Relaxed structures from a DFT study of B on Cu's site in Cu2O (Pn-3m)

They can include metastable forms and reference structures, such as a clean host or a free molecule. Learned potentials proposed many of the starting structures, and made any amorphous part.

A periodic cell (BCu35O18, charge +2), relaxed in r2SCAN:
54
Lattice="0 -4.2466 -8.4931 -8.4931 0 4.2466 -4.2466 8.4931 0" pbc="T T T"
B -0.544 -3.949 -8.208
O -3.126 1.014 -7.399
Cu -6.268 4.285 -6.546
Cu -4.359 -2.18 -6.345
Cu -2.048 -0.031 -6.325
Cu -4.185 2.047 -6.285
O -9.511 3.122 -5.367
O -5.243 3.267 -5.374
O -0.961 -1.095 -5.272
O -5.393 -1.116 -5.224
Cu -6.571 -2.281 -4.355
Cu -6.306 2.181 -4.298
Cu -8.551 4.254 -4.255
Cu -2.084 -2.101 -4.21
Cu -8.446 -0.01 -4.233
Cu -4.264 -0.049 -4.205
Cu -10.522 2.04 -4.248
Cu -4.224 4.308 -4.212
O -7.817 -3.497 -3.49
O -3.094 0.977 -3.183
O -7.405 1.141 -3.22
O -7.434 5.306 -3.217
Cu -10.801 4.112 -2.31
Cu -8.48 -2.206 -2.163
Cu -6.414 -0.026 -2.19
Cu -4.172 2.104 -2.182
Cu -8.52 2.191 -2.165
Cu -6.336 4.27 -2.154
Cu -8.541 6.323 -2.165
Cu -1.951 0.088 -2.02
Cu -4.07 6.6 -1.875
O -5.415 -1.156 -1.12
O -5.235 3.199 -1.129
O -9.638 3.254 -1.131
O -5.017 7.82 -0.679
Cu -4.338 -0.079 -0.067
Cu -8.496 4.279 -0.089
Cu -2.039 1.942 0.05
Cu -10.6 2.117 -0.02
Cu -6.292 2.152 -0.031
Cu -4.236 4.283 -0.016
Cu -10.705 6.329 0.03
Cu -8.455 0.019 0.057
Cu -6.21 6.481 0.07
O -3.319 1.015 1.035
O -7.338 5.298 0.951
O -7.368 1.124 1.068
O -11.744 5.362 1.218
Cu -6.28 0.002 2.064
Cu -8.452 2.227 2.078
Cu -6.349 4.234 2.115
Cu -8.431 6.31 2.051
Cu -10.618 4.254 2.207
O -9.555 3.137 3.254

A periodic cell (BCu35O18), relaxed in r2SCAN:
54
Lattice="0 -4.2466 -8.4931 -8.4931 0 4.2466 -4.2466 8.4931 0" pbc="T T T"
B -0.416 -3.979 -8.25
O -3.164 1.011 -7.335
Cu -6.109 4.371 -6.694
Cu -4.501 -2.018 -6.261
Cu -2.05 -0.057 -6.307
Cu -4.273 2.013 -6.223
O -9.56 3.111 -5.363
O -0.895 -1.105 -5.305
O -5.434 3.151 -5.326
O -5.524 -0.964 -5.137
Cu -6.547 -2.299 -4.355
Cu -2.058 -2.107 -4.274
Cu -8.578 4.234 -4.258
Cu -4.366 4.266 -4.305
Cu -8.599 -0.021 -4.25
Cu -10.543 1.988 -4.238
Cu -6.459 2.088 -4.223
Cu -2.136 2.084 -4.197
Cu -4.301 -0.023 -4.105
O -7.602 -3.648 -3.551
O -7.44 5.322 -3.274
O -7.49 0.986 -3.15
O -3.104 0.957 -3.075
Cu -10.721 3.976 -2.323
Cu -8.482 -2.281 -2.245
Cu -4.22 -2.122 -2.167
Cu -6.386 4.258 -2.19
Cu -6.367 -0.054 -2.12
Cu -8.548 2.092 -2.102
Cu -4.228 2.093 -2.127
Cu -1.869 0.101 -1.963
Cu -3.995 6.59 -1.978
O -5.256 -1.083 -1.064
O -9.621 3.193 -1.052
O -5.29 3.234 -1.114
O -4.848 7.733 -0.736
Cu -8.472 4.297 -0.101
Cu -6.38 2.215 -0.001
Cu -4.286 4.324 0.008
Cu -10.657 6.389 -0.045
Cu -8.468 0.045 0.067
Cu -4.339 0.089 0.057
Cu -1.754 1.791 0.088
Cu -6.11 6.516 0.074
O -7.351 5.397 0.896
O -11.827 5.402 0.985
O -7.452 1.189 1.123
O -3.434 1.235 1.159
Cu -8.451 6.381 2.018
Cu -6.296 0.047 2.056
Cu -8.594 2.298 2.088
Cu -10.801 4.336 2.094
Cu -6.449 4.332 2.13
O -9.761 3.273 3.161

A periodic cell (BCu35O18, charge +1, atomic moments summing to 0.9 μB), relaxed in r2SCAN:
54
Lattice="0 -4.2466 -8.4931 -8.4931 0 4.2466 -4.2466 8.4931 0" pbc="T T T"
B -0.526 -3.953 -8.218
O -3.119 0.994 -7.371
Cu -6.22 4.298 -6.584
Cu -4.402 -2.13 -6.312
Cu -2.041 -0.07 -6.315
Cu -4.189 2.017 -6.263
O -9.533 3.114 -5.371
O -0.931 -1.125 -5.28
O -5.271 3.213 -5.349
O -5.423 -1.061 -5.188
Cu -6.55 -2.299 -4.363
Cu -6.331 2.144 -4.273
Cu -8.568 4.239 -4.256
Cu -2.075 -2.127 -4.237
Cu -8.482 -0.002 -4.25
Cu -4.252 -0.043 -4.164
Cu -10.527 2.017 -4.242
Cu -4.262 4.285 -4.219
O -7.746 -3.542 -3.526
O -7.428 1.103 -3.2
O -7.438 5.296 -3.234
O -3.081 0.975 -3.141
Cu -10.765 4.074 -2.352
Cu -8.492 -2.25 -2.207
Cu -6.399 -0.026 -2.171
Cu -8.533 2.169 -2.153
Cu -6.352 4.249 -2.168
Cu -8.533 6.322 -2.175
Cu -4.17 2.099 -2.143
Cu -1.908 0.108 -1.988
Cu -4.029 6.598 -1.899
O -5.367 -1.134 -1.114
O -9.637 3.248 -1.117
O -5.241 3.214 -1.119
O -4.948 7.784 -0.706
Cu -8.478 4.294 -0.109
Cu -4.364 -0.027 -0.013
Cu -10.607 2.11 -0.009
Cu -6.321 2.169 -0.038
Cu -4.241 4.29 0.003
Cu -10.683 6.356 0.012
Cu -8.458 0.019 0.053
Cu -1.96 1.897 0.074
Cu -6.162 6.5 0.085
O -7.333 5.331 0.932
O -7.396 1.145 1.07
O -3.373 1.071 1.086
O -11.763 5.38 1.149
Cu -6.29 0.011 2.048
Cu -8.429 6.347 2.034
Cu -8.494 2.262 2.056
Cu -6.378 4.258 2.122
Cu -10.67 4.288 2.175
O -9.601 3.189 3.211

A periodic cell (BCu35O18, charge +2), relaxed in r2SCAN:
54
Lattice="0 -4.2466 -8.4931 -8.4931 0 4.2466 -4.2466 8.4931 0" pbc="T T T"
O -3.094 0.984 -7.409
Cu -4.272 -2.194 -6.382
Cu -2.007 -0.073 -6.351
Cu -6.342 4.229 -6.448
Cu -4.176 2.009 -6.31
O -9.482 3.104 -5.358
O -5.25 3.191 -5.373
O -5.316 -1.137 -5.259
O -0.923 -1.14 -5.3
Cu -6.443 -2.296 -4.334
Cu -10.513 2.025 -4.258
Cu -4.23 4.27 -4.257
Cu -2.051 -2.131 -4.222
Cu -4.215 -0.069 -4.212
Cu -8.409 0.052 -4.21
Cu -6.281 2.146 -4.238
Cu -8.518 4.241 -4.249
O -7.757 -3.502 -3.561
O -3.093 0.982 -3.162
O -7.402 5.293 -3.201
O -7.363 1.127 -3.139
Cu -10.798 4.064 -2.362
Cu -8.496 -2.281 -2.208
Cu -8.498 6.328 -2.153
Cu -6.345 -0.03 -2.137
Cu -4.196 2.076 -2.14
Cu -8.501 2.171 -2.111
Cu -6.331 4.239 -2.117
Cu -1.962 0.016 -2.046
Cu -4.098 6.532 -1.915
O -5.345 -1.159 -1.078
O -5.259 3.157 -1.072
O -9.648 3.255 -1.124
O -4.973 7.781 -0.718
B -0.387 0.452 -0.06
Cu -8.486 4.275 -0.09
Cu -4.244 -0.088 -0.049
Cu -8.445 -0.016 0.049
Cu -1.907 1.937 -0.014
Cu -10.609 2.111 -0.022
Cu -6.336 2.134 0.039
Cu -4.231 4.261 -0.009
Cu -10.675 6.327 0.025
Cu -6.152 6.453 0.093
O -3.198 1.034 0.996
O -7.314 5.273 0.957
O -7.408 1.077 1.13
O -11.76 5.345 1.151
Cu -6.248 -0.03 2.061
Cu -6.304 4.201 2.095
Cu -8.403 6.298 2.056
Cu -8.466 2.137 2.213
Cu -10.617 4.29 2.164
O -9.519 3.253 3.235

A periodic cell (BCu35O18, charge +1, atomic moments summing to 0.9 μB), relaxed in r2SCAN:
54
Lattice="0 -4.2466 -8.4931 -8.4931 0 4.2466 -4.2466 8.4931 0" pbc="T T T"
B -4.053 3.715 -8.179
O -3.16 0.855 -7.34
Cu -4.199 2.319 -6.634
Cu -4.29 -2.116 -6.304
Cu -2.029 -0.165 -6.326
Cu -6.413 4.215 -6.264
O -0.886 -1.203 -5.306
O -9.64 3.117 -5.317
O -5.315 3.084 -5.283
O -5.399 -1.077 -5.228
Cu -6.593 -2.296 -4.47
Cu -2.078 -2.172 -4.274
Cu -8.504 -0.055 -4.262
Cu -8.589 4.228 -4.264
Cu -4.27 4.232 -4.274
Cu -4.221 -0.1 -4.165
Cu -6.392 2.029 -4.224
Cu -10.796 2.146 -4.191
O -7.771 -3.522 -3.589
O -3.052 0.971 -3.186
O -7.474 5.301 -3.242
O -7.487 1.003 -3.139
Cu -8.584 -2.341 -2.307
Cu -10.744 4.196 -2.26
Cu -4.169 2.077 -2.189
Cu -6.388 4.241 -2.195
Cu -6.338 -0.017 -2.117
Cu -8.524 2.141 -2.106
Cu -8.486 6.355 -2.135
Cu -4.149 6.571 -2.058
Cu -1.854 0.23 -1.959
O -5.267 3.188 -1.185
O -9.594 3.286 -1.097
O -5.245 -1.055 -1.047
O -4.939 7.776 -0.769
Cu -6.34 2.16 -0.092
Cu -8.465 4.34 -0.051
Cu -8.414 -0.034 0.007
Cu -4.157 0.001 0.021
Cu -10.56 2.139 0.001
Cu -2.182 2.187 -0.01
Cu -4.227 4.15 -0.002
Cu -10.612 6.387 -0.014
Cu -6.225 6.57 0.095
O -7.388 1.13 1.022
O -11.774 5.392 1.032
O -7.346 5.388 1.003
O -3.158 1.095 1.135
Cu -6.292 0.03 2.035
Cu -8.495 2.25 2
Cu -10.689 4.32 2.08
Cu -6.394 4.258 2.133
Cu -8.482 6.366 2.108
O -9.615 3.223 3.114

A periodic cell (BCu35O18, charge +1, atomic moments summing to 0.9 μB), relaxed in r2SCAN:
54
Lattice="0 -4.2466 -8.4931 -8.4931 0 4.2466 -4.2466 8.4931 0" pbc="T T T"
B -4.678 4.097 -8.104
O -3.13 1.062 -7.35
Cu -6.122 4.209 -6.576
Cu -4.359 -2.157 -6.269
Cu -2.063 -0.071 -6.341
Cu -4.232 2.103 -6.264
O -0.941 -1.172 -5.353
O -9.5 3.055 -5.414
O -5.459 -1.141 -5.178
O -5.316 3.15 -5.163
Cu -6.603 -2.416 -4.433
Cu -2.069 -2.182 -4.295
Cu -10.51 1.993 -4.27
Cu -8.55 4.18 -4.291
Cu -8.523 -0.121 -4.244
Cu -4.289 -0.09 -4.191
Cu -4.236 4.249 -4.153
Cu -6.382 2.049 -4.149
O -7.789 -3.629 -3.529
O -7.426 5.245 -3.273
O -7.492 0.958 -3.151
O -3.126 0.974 -3.201
Cu -8.531 -2.312 -2.279
Cu -10.757 4.083 -2.323
Cu -6.357 4.207 -2.176
Cu -8.471 6.309 -2.206
Cu -6.362 -0.079 -2.134
Cu -1.897 0.159 -2.076
Cu -8.55 2.091 -2.13
Cu -4.168 2.094 -2.138
Cu -4 6.616 -2.024
O -5.229 -1.112 -1.106
O -9.618 3.234 -1.127
O -5.215 3.231 -1.102
O -4.907 7.831 -0.881
Cu -6.294 2.157 -0.052
Cu -8.447 4.27 -0.126
Cu -8.439 -0.031 -0.03
Cu -4.219 -0.015 0
Cu -10.615 2.108 -0.031
Cu -2.225 2.108 0.014
Cu -4.215 4.309 0.024
Cu -10.563 6.365 -0.011
Cu -6.011 6.515 0.296
O -7.282 5.269 0.916
O -7.362 1.078 1.004
O -11.671 5.384 1.097
O -3.255 1.07 1.152
Cu -6.253 -0.031 2.015
Cu -8.47 2.177 2.003
Cu -8.391 6.27 2.009
Cu -6.384 4.177 2.117
Cu -10.619 4.259 2.126
O -9.601 3.097 3.149

A periodic cell (BCu35O18), relaxed in r2SCAN:
54
Lattice="0 -4.2466 -8.4931 -8.4931 0 4.2466 -4.2466 8.4931 0" pbc="T T T"
B -4.667 4.117 -8.209
O -3.184 1.15 -7.257
Cu -6.03 4.182 -6.805
Cu -2.085 -0.026 -6.319
Cu -4.415 -2.023 -6.153
Cu -4.392 2.174 -6.215
O -0.933 -1.162 -5.383
O -9.541 3.104 -5.361
O -5.534 -0.974 -5.119
O -5.533 3.189 -5.094
Cu -6.597 -2.366 -4.478
Cu -2.073 -2.112 -4.271
Cu -8.585 -0.11 -4.218
Cu -10.531 2.015 -4.215
Cu -2.184 2.153 -4.238
Cu -4.341 4.245 -4.18
Cu -8.613 4.258 -4.228
Cu -4.333 0.024 -4.11
Cu -6.532 2.069 -4.066
O -7.751 -3.608 -3.64
O -7.458 5.339 -3.242
O -7.563 0.918 -3.058
O -3.149 1.04 -3.099
Cu -8.584 -2.318 -2.365
Cu -10.81 4.082 -2.37
Cu -4.159 -2.062 -2.116
Cu -1.892 0.146 -2.069
Cu -8.628 2.087 -2.082
Cu -4.207 2.168 -2.055
Cu -6.376 4.33 -2.128
Cu -3.95 6.579 -2.117
Cu -6.331 -0.003 -2.038
O -9.7 3.266 -1.122
O -5.249 3.337 -1.051
O -5.158 -0.991 -1.008
O -4.822 7.795 -0.986
Cu -8.442 -0.012 -0.051
Cu -8.54 4.294 -0.099
Cu -6.341 2.242 -0.037
Cu -10.52 6.413 -0.008
Cu -2.27 2.182 0.113
Cu -4.238 4.386 0.094
Cu -6.103 6.517 0.139
Cu -4.209 0.107 0.156
O -7.376 5.33 0.899
O -7.389 1.119 0.989
O -11.66 5.346 0.987
O -3.296 1.2 1.332
Cu -6.262 0.027 2.021
Cu -8.517 2.201 1.99
Cu -8.466 6.32 2.025
Cu -10.653 4.253 2.098
Cu -6.457 4.292 2.13
O -9.651 3.107 3.159

A periodic cell (BCu79O40, charge +2), relaxed in r2SCAN:
120
Lattice="4.2466 8.4931 8.4931 8.4931 -4.2466 8.4931 4.2466 8.4931 -8.4931" pbc="T T T"
Cu 6.359 6.431 -4.296
Cu 6.35 10.632 -4.244
O 5.304 5.365 -3.216
O 5.296 9.575 -3.173
Cu 6.308 4.241 -2.155
Cu 8.504 6.32 -2.117
Cu 4.231 6.395 -2.128
Cu 6.378 8.499 -2.125
Cu 8.509 10.599 -2.133
Cu 6.386 12.773 -2.072
O 7.426 7.395 -1.07
O 7.454 11.673 -1.06
O 3.046 3.105 -0.963
Cu 1.897 1.924 -0.087
Cu 4.156 4.193 0.04
Cu 8.349 4.206 -0.019
Cu 6.341 6.349 0.001
Cu 8.487 8.458 0.002
Cu 6.375 10.618 0.001
Cu 8.48 12.769 0.003
Cu 10.666 6.197 0.064
B 12.155 4.539 0.319
O 0.634 0.735 0.768
O 5.218 1.004 1.088
O 5.252 5.29 1.05
O 9.393 5.28 1.051
O 9.572 9.501 1.07
O 5.308 9.573 1.076
O 9.563 13.768 1.11
Cu 1.935 -0.134 1.917
Cu 10.668 4.295 1.966
Cu 4.184 2.091 2.145
Cu 8.472 2.114 2.077
Cu 6.334 4.24 2.112
Cu 12.791 6.302 2.09
Cu 10.647 8.459 2.149
Cu 8.506 10.594 2.114
Cu 8.381 6.334 2.172
Cu 4.24 6.368 2.153
Cu 6.348 8.496 2.153
Cu 10.628 12.693 2.167
Cu 8.517 14.808 2.217
O 3.118 -0.964 3.097
O 11.676 3.262 3.12
O 7.444 11.715 3.131
O 3.193 3.203 3.22
O 7.399 3.155 3.162
O 11.753 7.399 3.181
O 11.692 11.652 3.249
O 7.348 7.403 3.258
Cu 4.227 0.007 4.215
Cu 10.629 2.188 4.214
Cu 8.472 4.212 4.227
Cu 12.743 4.289 4.225
Cu 10.646 6.368 4.243
Cu 6.389 10.654 4.208
Cu 8.493 12.781 4.213
Cu 8.51 0.022 4.257
Cu 6.372 2.072 4.252
Cu 6.253 6.386 4.348
Cu 8.427 8.493 4.283
Cu 12.756 8.502 4.276
Cu 10.58 10.61 4.288
Cu 12.767 12.712 4.305
Cu 4.176 4.295 4.353
O 5.32 0.999 5.326
O 9.604 1.092 5.294
O 9.554 5.287 5.263
O 5.33 9.609 5.304
O 9.485 9.569 5.342
O 13.812 9.574 5.356
O 13.87 13.728 5.381
O 5.155 5.398 5.461
Cu 8.511 -2.019 6.315
Cu 8.501 2.136 6.346
Cu 8.482 6.341 6.339
Cu 6.38 8.506 6.341
Cu 6.338 -0.079 6.429
Cu 10.593 -0.009 6.404
Cu 10.611 4.236 6.356
Cu 6.29 4.273 6.402
Cu 12.712 6.38 6.396
Cu 10.549 8.491 6.398
Cu 8.4 10.609 6.421
Cu 12.716 10.619 6.394
Cu 15.008 12.787 6.499
Cu 4.377 6.617 6.648
O 7.4 3.177 7.399
O 7.388 7.386 7.404
O 11.562 11.623 7.413
O 7.411 -1.136 7.513
O 11.664 3.192 7.454
O 11.626 7.429 7.457
O 16.185 12.07 7.853
Cu 8.479 -0.027 8.528
Cu 6.382 2.077 8.481
Cu 10.601 2.11 8.505
Cu 8.469 4.212 8.497
Cu 12.738 4.265 8.5
Cu 6.398 6.288 8.505
Cu 10.578 6.361 8.537
Cu 8.382 8.467 8.514
Cu 12.716 8.514 8.478
Cu 10.514 10.559 8.496
Cu 14.969 10.721 8.531
O 13.821 9.613 9.471
O 9.543 1.038 9.573
O 9.512 5.278 9.588
Cu 10.582 -0.045 10.629
Cu 8.446 6.378 10.621
Cu 12.737 6.399 10.628
Cu 10.57 8.464 10.646
Cu 14.871 8.536 10.555
Cu 8.499 2.112 10.652
Cu 10.595 4.239 10.658
O 11.686 3.197 11.722
O 11.67 7.439 11.717
Cu 10.632 2.163 12.815
Cu 12.728 4.257 12.808
Cu 10.642 6.338 12.787

A periodic cell (BCu79O40), relaxed in r2SCAN:
120
Lattice="4.2466 8.4931 8.4931 8.4931 -4.2466 8.4931 4.2466 8.4931 -8.4931" pbc="T T T"
Cu 6.302 10.578 -4.343
Cu 6.32 6.351 -4.233
O 5.239 9.529 -3.268
O 5.273 5.292 -3.14
Cu 6.343 8.5 -2.201
Cu 6.39 4.264 -2.091
Cu 8.51 6.339 -2.106
Cu 4.198 6.362 -2.09
Cu 8.44 10.698 -2.148
O 7.426 7.474 -1.119
O 3.07 3.156 -0.972
O 7.448 11.785 -1.036
Cu 2.003 1.901 -0.126
Cu 4.172 4.246 0.033
Cu 6.35 6.417 -0.039
Cu 8.42 8.54 0.016
Cu 6.351 10.701 -0.022
Cu 8.408 4.38 0.077
Cu 11.028 5.989 0.055
Cu 10.556 10.59 0.053
Cu 8.523 12.807 0.058
B 12.366 4.479 0.211
O 0.942 0.542 0.634
O 5.296 1.047 1.005
O 5.272 5.346 1.028
O 5.26 9.623 0.997
O 9.356 5.504 1.144
O 9.52 9.514 1.144
O 9.594 13.814 1.169
Cu 10.915 4.354 1.734
Cu 2.026 -0.291 1.918
Cu 12.84 6.187 1.939
Cu 8.506 2.156 2.032
Cu 4.24 2.108 2.075
Cu 6.354 4.282 2.09
Cu 10.666 8.457 2.143
Cu 6.299 8.601 2.126
Cu 4.259 6.398 2.151
Cu 8.3 6.506 2.199
Cu 8.455 10.623 2.163
Cu 10.659 12.71 2.19
Cu 8.445 14.783 2.268
O 3.133 -1.111 3.149
O 7.425 3.179 3.126
O 11.523 3.183 3.147
O 11.844 7.358 3.059
O 3.173 3.155 3.151
O 7.364 11.728 3.166
O 11.762 11.662 3.228
O 7.297 7.588 3.299
Cu 10.716 6.372 4.142
Cu 4.153 0.018 4.184
Cu 6.324 2.147 4.178
Cu 10.494 2.139 4.247
Cu 12.644 4.231 4.166
Cu 4.179 4.255 4.247
Cu 8.466 4.259 4.196
Cu 12.787 8.473 4.186
Cu 8.41 -0.014 4.255
Cu 6.286 6.423 4.307
Cu 8.453 8.594 4.321
Cu 6.312 10.689 4.273
Cu 10.642 10.652 4.293
Cu 12.823 12.692 4.337
Cu 8.444 12.751 4.263
O 5.182 1.141 5.214
O 9.595 5.334 5.183
O 9.481 1.042 5.326
O 5.229 5.314 5.338
O 13.786 9.575 5.286
O 9.557 9.629 5.373
O 5.286 9.665 5.42
O 13.895 13.688 5.467
Cu 6.171 0.064 6.33
Cu 10.582 4.254 6.314
Cu 8.539 6.357 6.288
Cu 12.705 6.365 6.319
Cu 6.459 8.516 6.304
Cu 8.368 -1.959 6.353
Cu 10.525 -0.026 6.417
Cu 8.415 2.124 6.374
Cu 6.308 4.237 6.386
Cu 10.627 8.53 6.397
Cu 14.874 8.573 6.377
Cu 8.432 10.641 6.44
Cu 12.765 10.645 6.384
Cu 15.118 12.754 6.535
Cu 4.547 6.52 6.568
O 7.184 -0.992 7.415
O 11.603 3.193 7.432
O 7.453 7.362 7.379
O 11.694 7.436 7.434
O 7.358 3.169 7.464
O 11.73 11.715 7.463
O 16.409 11.927 7.747
Cu 8.494 8.451 8.444
Cu 12.784 8.556 8.426
Cu 8.352 -0.026 8.458
Cu 10.56 2.078 8.47
Cu 8.474 4.214 8.501
Cu 12.684 4.275 8.465
Cu 6.489 6.229 8.5
Cu 10.635 6.349 8.492
Cu 10.643 10.627 8.485
Cu 15.102 10.753 8.549
O 13.871 9.67 9.424
O 9.5 0.975 9.504
O 9.576 5.262 9.552
Cu 10.561 -0.099 10.555
Cu 8.505 2.063 10.621
Cu 8.483 6.316 10.607
Cu 12.693 6.409 10.593
Cu 10.576 8.477 10.598
Cu 14.852 8.572 10.553
Cu 10.637 4.234 10.658
O 11.592 7.399 11.695
O 11.736 3.224 11.751
Cu 10.647 2.151 12.771
Cu 10.605 6.3 12.815
Cu 12.755 4.301 12.856

A periodic cell (BCu79O40, charge +1, atomic moments summing to 0.9 μB), relaxed in r2SCAN:
120
Lattice="4.2466 8.4931 8.4931 8.4931 -4.2466 8.4931 4.2466 8.4931 -8.4931" pbc="T T T"
Cu 6.346 6.419 -4.288
Cu 6.34 10.613 -4.265
O 5.314 5.344 -3.194
O 5.28 9.565 -3.191
Cu 6.354 4.245 -2.142
Cu 8.518 6.342 -2.122
Cu 4.236 6.384 -2.118
Cu 6.371 8.498 -2.149
Cu 8.49 10.609 -2.136
Cu 6.401 12.759 -2.1
O 7.433 7.421 -1.087
O 3.078 3.123 -0.976
O 7.474 11.701 -1.048
Cu 1.956 1.892 -0.146
Cu 4.178 4.213 0.036
Cu 8.365 4.263 0.01
Cu 6.346 6.373 -0.017
Cu 8.474 8.491 -0.004
Cu 6.376 10.644 -0.01
Cu 10.615 10.57 0.006
Cu 8.534 12.763 0.022
Cu 10.761 6.137 0.077
B 12.209 4.546 0.265
O 0.739 0.691 0.702
O 5.283 5.296 1.045
O 5.263 1.02 1.055
O 9.354 5.353 1.099
O 9.561 9.503 1.093
O 5.306 9.588 1.051
O 9.6 13.775 1.132
Cu 1.98 -0.167 1.87
Cu 10.73 4.327 1.91
Cu 12.779 6.245 2.017
Cu 4.223 2.094 2.121
Cu 8.52 2.122 2.054
Cu 2.107 4.181 2.114
Cu 6.362 4.235 2.105
Cu 4.265 6.368 2.146
Cu 6.344 8.53 2.149
Cu 10.652 8.451 2.147
Cu 8.502 10.601 2.137
Cu 8.349 6.399 2.202
Cu 10.671 12.694 2.173
Cu 8.517 14.786 2.238
O 3.111 -0.997 3.091
O 7.429 3.142 3.148
O 11.655 3.232 3.128
O 11.79 7.378 3.135
O 7.433 11.727 3.139
O 3.2 3.175 3.2
O 11.751 11.651 3.236
O 7.332 7.471 3.292
Cu 4.194 0.009 4.197
Cu 6.361 2.085 4.22
Cu 10.613 2.17 4.222
Cu 8.476 4.216 4.223
Cu 12.726 4.265 4.217
Cu 10.675 6.369 4.211
Cu 12.791 8.479 4.235
Cu 6.374 10.674 4.217
Cu 8.497 12.771 4.23
Cu 8.496 0.016 4.253
Cu 4.194 4.269 4.318
Cu 6.264 6.396 4.347
Cu 8.452 8.533 4.302
Cu 10.638 10.622 4.281
Cu 12.821 12.691 4.321
O 9.574 5.3 5.238
O 5.278 1.034 5.281
O 9.585 1.08 5.3
O 5.334 9.624 5.325
O 9.541 9.593 5.348
O 13.828 9.56 5.324
O 5.189 5.353 5.43
O 13.89 13.728 5.407
Cu 8.495 -1.993 6.313
Cu 10.608 4.24 6.345
Cu 8.523 6.353 6.325
Cu 6.432 8.505 6.309
Cu 6.307 -0.026 6.383
Cu 10.595 -0.006 6.404
Cu 8.494 2.133 6.352
Cu 6.316 4.257 6.407
Cu 12.721 6.388 6.382
Cu 10.594 8.503 6.402
Cu 8.438 10.621 6.421
Cu 12.747 10.618 6.372
Cu 15.059 12.794 6.503
Cu 4.46 6.59 6.615
O 7.408 3.167 7.426
O 11.659 3.194 7.445
O 7.424 7.378 7.394
O 11.637 11.645 7.415
O 7.361 -1.087 7.46
O 11.656 7.434 7.468
O 16.294 12.037 7.788
Cu 8.454 -0.033 8.497
Cu 10.608 2.099 8.495
Cu 8.485 4.209 8.508
Cu 12.735 4.272 8.484
Cu 6.451 6.267 8.509
Cu 10.602 6.357 8.535
Cu 8.439 8.46 8.486
Cu 12.758 8.535 8.463
Cu 10.586 10.569 8.483
Cu 15.073 10.751 8.533
O 13.879 9.646 9.429
O 9.551 1.005 9.542
O 9.539 5.273 9.59
Cu 14.89 8.557 10.54
Cu 8.521 2.079 10.633
Cu 8.463 6.371 10.616
Cu 12.735 6.402 10.616
Cu 10.582 8.468 10.628
Cu 10.618 4.23 10.658
O 11.72 3.197 11.72
O 11.66 7.431 11.707
Cu 10.659 2.142 12.785
Cu 12.746 4.273 12.809
Cu 10.637 6.336 12.789

A periodic cell (BCu79O40), relaxed in r2SCAN:
120
Lattice="4.2466 8.4931 8.4931 8.4931 -4.2466 8.4931 4.2466 8.4931 -8.4931" pbc="T T T"
Cu 6.295 6.435 -4.257
Cu 6.366 10.578 -4.321
O 5.312 9.521 -3.253
O 5.317 5.322 -3.144
Cu 6.406 4.261 -2.1
Cu 4.218 6.348 -2.073
Cu 6.377 8.499 -2.147
Cu 8.526 10.656 -2.114
Cu 6.41 12.797 -2.131
Cu 8.497 6.34 -2.039
O 7.516 11.789 -1.059
O 3.122 3.098 -0.973
O 7.415 7.459 -1.035
Cu 1.962 1.832 -0.275
Cu 6.405 10.696 -0.064
Cu 6.339 6.38 0.011
Cu 8.504 12.89 0.046
Cu 4.196 4.191 0.055
Cu 8.438 4.283 0.132
Cu 10.436 6.299 0.143
Cu 8.477 8.487 0.076
Cu 10.596 10.573 0.09
B 12.358 4.143 0.277
O 0.804 0.623 0.589
O 5.304 9.616 0.948
O 5.293 1.047 0.991
O 5.301 5.269 1.065
O 9.554 9.509 1.18
O 9.523 13.918 1.192
O 9.387 5.302 1.329
Cu 10.998 4.184 1.666
Cu 1.962 -0.126 1.909
Cu 12.717 6.157 1.86
Cu 8.479 2.084 2.033
Cu 4.257 2.108 2.076
Cu 6.373 4.201 2.136
Cu 4.249 6.344 2.13
Cu 10.676 8.396 2.148
Cu 6.333 8.603 2.095
Cu 8.494 10.66 2.161
Cu 10.587 12.78 2.182
Cu 8.348 6.422 2.3
Cu 8.336 14.914 2.268
O 3.07 -0.977 3.128
O 3.194 3.165 3.143
O 11.833 7.28 3.076
O 7.406 11.805 3.123
O 7.442 3.105 3.18
O 11.71 11.693 3.167
O 7.317 7.586 3.276
O 11.428 3.193 3.366
Cu 4.169 0.026 4.223
Cu 6.359 2.062 4.245
Cu 4.229 4.225 4.241
Cu 10.708 6.335 4.207
Cu 12.805 8.406 4.176
Cu 4.266 8.525 4.231
Cu 6.363 10.707 4.173
Cu 8.477 12.82 4.234
Cu 8.394 -0.096 4.257
Cu 8.457 4.202 4.272
Cu 12.631 4.205 4.297
Cu 6.328 6.402 4.291
Cu 8.477 8.583 4.301
Cu 10.637 10.661 4.254
Cu 12.761 12.712 4.289
Cu 10.442 2.088 4.412
O 9.585 5.297 5.25
O 5.275 1.021 5.321
O 5.288 5.273 5.325
O 13.783 9.532 5.278
O 5.347 9.617 5.257
O 9.599 9.606 5.343
O 9.422 0.922 5.4
O 13.81 13.734 5.41
Cu 6.468 8.489 6.238
Cu 8.448 -2.068 6.276
Cu 8.527 6.338 6.331
Cu 12.733 6.333 6.311
Cu 6.279 -0.089 6.405
Cu 10.538 -0.109 6.441
Cu 8.406 2.057 6.438
Cu 6.35 4.208 6.396
Cu 10.586 4.213 6.372
Cu 4.527 6.536 6.44
Cu 10.64 8.478 6.364
Cu 8.493 10.61 6.429
Cu 12.767 10.621 6.362
Cu 15.088 12.853 6.421
O 7.424 7.366 7.383
O 11.681 7.376 7.413
O 11.749 11.705 7.446
O 7.284 -1.229 7.459
O 11.611 3.14 7.48
O 7.387 3.16 7.505
Cu 8.467 8.456 8.446
Cu 12.766 8.506 8.399
Cu 8.385 -0.156 8.485
Cu 10.555 2.034 8.51
Cu 8.466 4.238 8.547
Cu 12.716 4.235 8.467
Cu 6.451 6.268 8.52
Cu 10.607 6.337 8.504
Cu 10.654 10.616 8.467
Cu 15.168 10.767 8.598
O 13.837 9.649 9.37
O 9.458 0.94 9.518
O 9.524 5.319 9.607
Cu 12.695 6.363 10.541
Cu 14.85 8.598 10.504
Cu 10.567 -0.065 10.586
Cu 8.458 2.065 10.595
Cu 10.6 4.238 10.647
Cu 8.416 6.406 10.621
Cu 10.573 8.467 10.574
O 11.593 7.36 11.639
O 11.694 3.177 11.693
Cu 10.622 2.116 12.747
Cu 10.567 6.306 12.763
O 12.198 3.589 15.99
